Crystal record: Y2PdGa (Amm2)

This crystal was modelled from Y2PdGe (Amm2) by replacing Ge by Ga.

The geometry is from r2SCAN (our DFT code, 500 eV cutoff) under symmetry constraints. Values from the hybrid HSE06 (our DFT code) follow a separate relaxation.

Computing times, on virtual CPUs of a shared AMD EPYC server
Method | k-points | One run
r2SCAN (our DFT code) | 9×11×11 | 91 s on 1 CPU
SCAN (VASP) | 9×11×11 | not given
OFR2 (VASP) | 9×11×11 | not given
HSE06 (our DFT code) | 7×9×9 | 52 s on 6 CPUs
One run is the wall time to compute the 4-atom cell from scratch, at fixed geometry with those k-points, plus any analysis of its bands, orbitals and charges, which differs between methods.

The plasma energy is the unscreened one, from the bands' slopes on the Fermi surface, which was sampled on a fine grid of its own, and not on the k-mesh. It is not the plasmon's energy, which is shifted by transitions between bands. Among metals that have been measured, Drude fits to optical data mostly come within 10% of such values for simple and noble metals. They are up to about 40% lower for transition metals and their compounds, and lower still for strongly correlated ones. The mean over directions is a root mean square. The resistivity is only the part that phonons cause in a perfect, ordered crystal, by the Boltzmann equation with harmonic phonons and no thermal expansion. In tests, half of 74 compounds measured 1.1 to 2 times r2SCAN's value, or 1.2 to 2.1 times PBEsol's, in part from their defects. A quarter measured more, carbides often several times as much, and a few about a third less than was computed. With a mean free path under about 3 nm a real metal's resistivity begins to saturate. That is left out, and may be why PBEsol puts titanium's and vanadium's about 25% high. Vanadium's is 60% high in r2SCAN, which makes its coupling too strong. The mean over directions is the inverse of the mean conductivity, and is near a polycrystal's value. HSE06 tends to make a metal's bands too wide and its moments too large, so a GGA is often nearer to measurement.

Property | Method and value
Formation energy (eV/atom) | r2SCAN gives −0.816, HSE06 gives −0.878
Volume per atom (Å³) | r2SCAN gives 23.09, HSE06 gives 23.24
Resistivity from phonons at 300 K (mean over directions), in μΩ cm | r2SCAN gives 95.6
Drude plasma energy (mean over directions), in eV | r2SCAN gives 2.94

It has no band gap in r2SCAN. It has none in HSE06 either.

At 0 K, r2SCAN finds no imaginary vibration in a supercell of 192 atoms.

data_Y2PdGa
_symmetry_space_group_name_H-M 'Amm2'
_symmetry_Int_Tables_number 38
_cell_length_a 4.457
_cell_length_b 3.772
_cell_length_c 10.988
_cell_angle_alpha 90
_cell_angle_beta 90
_cell_angle_gamma 90
loop_
_atom_site_label
_atom_site_fract_x
_atom_site_fract_y
_atom_site_fract_z
Ga1 0.5 0 0.5622
Y1 0 0 0.0004
Y2 0.5 0 0.281
Pd1 0 0 0.714